Ag2HgGeTe4 (I-4)

The starting structure is a calculated one, made by putting other elements into a structure from the Materials Project or the Crystallography Open Database and relaxing it with the learned potential PET-OMat.

Structure relaxed by r2SCAN in the program VASP. Also run on that structure: the hybrid HSE06 (VASP). Relaxed separately: PBEsol (GPAW) and the machine-learned potential PET-OMAD-S.

Computing times, on virtual CPUs of a shared Intel Xeon server
Method | k-points | One run
r2SCAN (VASP) | 5×5×5 | not given
r2SCAN (GPAW) | 5×5×5 | 3.6 min on 4 CPUs
PBEsol (GPAW) | 5×5×5 | 3 min on 2 CPUs
rSCAN (GPAW) | 5×5×5 | 3.8 min on 4 CPUs
PBE0 (VASP) | 3×3×3 | not given
HSE06 (VASP) | 3×3×3 | not given
PET-OMAD-S | n/a | under 1 s on 1 CPU
One run is the wall time to compute the 8-atom cell from scratch, at fixed geometry with those k-points, plus any analysis of its bands, orbitals and charges, which differs between methods.

Spin-orbit coupling is left out of the properties listed below, though the crystal holds Hg and Te.

data_Ag2HgGeTe4
_symmetry_space_group_name_H-M 'I-4'
_symmetry_Int_Tables_number 82
_cell_length_a 6.416
_cell_length_b 6.416
_cell_length_c 12.55
_cell_angle_alpha 90
_cell_angle_beta 90
_cell_angle_gamma 90
loop_
_atom_site_label
_atom_site_fract_x
_atom_site_fract_y
_atom_site_fract_z
Ge1 0 0.5 0.25
Ag1 0 0 0
Ag2 0.5 0 0.25
Te1 0.2327 0.257 0.1306
Hg1 0 0 0.5

Ag has 4 Te at 2.76 to 2.81 Å; Hg has 4 Te at 2.84 Å; Ge has 4 Te at 2.63 Å.

Property | r2SCAN | HSE06 | PBEsol | PET-OMAD-S
Band gap (eV) | 0.06 | 0.52 | 0.00 | n/a
Formation energy (eV/atom) | −0.131 | n/a | −0.069 | −0.042
Volume per atom (Å³) | 32.29 | n/a | 31.15 | 31.50
Bulk modulus (GPa) | n/a | n/a | n/a | 44

The r2SCAN gap is so narrow that the bands may be crossed or inverted. PBE0 typically makes a semiconductor's gap 0.5 eV too wide. The hybrid PBE0 in the program VASP disagrees on the band gap, giving 1.09 eV. MN12-L in the program VASP has no result, as it failed a test of convergence.

At 0 K, PET-OMAD-S finds no imaginary vibration in a supercell of 64 atoms.